Crystal record: HfZrAu8 (P4/m)

This crystal was modelled from TiAu4 (I4/m) by replacing 50% of the Ti by Zr in an ordered pattern, then replacing Ti by Hf.

Method
r2SCAN: meta-GGA DFT (our DFT code), gave the structure
HSE06: hybrid DFT (our DFT code), relaxed for itself
PBEsol: plane-wave DFT (our DFT code), relaxed for itself

Computing times, on virtual CPUs of a shared AMD EPYC server
Method | k-points | One run
r2SCAN (our DFT code) | 8×5×5 | 76 s on 1 CPU
r2SCAN (VASP) | 8×5×5 | not given
PBEsol (our DFT code) | 8×5×5 | 44 s on 1 CPU
r2SCAN+rVV10 (our DFT code) | 8×5×5 | 42 s on 1 CPU
HSE06 (our DFT code) | 8×5×5 | 2.5 min on 8 CPUs
One run is the wall time to compute the 10-atom cell from scratch, at fixed geometry with those k-points, plus any analysis of its bands, orbitals and charges, which differs between methods.

HSE06 tends to make a metal's bands too wide and its moments too large, so a GGA is often nearer to measurement. The density of states is a broadened average over interpolated bands, and can be 20% or more from the value at the Fermi level itself.

Structure
data_HfZrAu8
_symmetry_space_group_name_H-M 'P4/m'
_symmetry_Int_Tables_number 83
_cell_length_a 6.611
_cell_length_b 6.611
_cell_length_c 4.1
_cell_angle_alpha 90
_cell_angle_beta 90
_cell_angle_gamma 90
loop_
_atom_site_label
_atom_site_fract_x
_atom_site_fract_y
_atom_site_fract_z
Zr1 0 0 0
Hf1 0.5 0.5 0.5
Au1 0.2048 0.3974 0
Au2 0.2957 0.1077 0.5

Stability
At 0 K, r2SCAN finds no imaginary vibration at the zone centre.

Properties
Property | Method and value
Formation energy (eV/atom) | r2SCAN gives −0.438, HSE06 gives −0.427, PBEsol gives −0.455
Volume per atom (Å³) | r2SCAN gives 17.92, HSE06 gives 17.88, PBEsol gives 17.46
Bulk modulus (GPa) | PBEsol gives 173
Density of states at E_F (states/eV per atom) | r2SCAN gives 0.33, HSE06 gives 0.23, PBEsol gives 0.34
Highest phonon at Γ (cm⁻¹) | r2SCAN gives 176, HSE06 gives 179, PBEsol gives 182

It has no band gap in r2SCAN. It has none in HSE06 either. With 11×7×7 k-points in place of 8×5×5, r2SCAN gives a density of states at E_F of 0.30 states/eV per atom.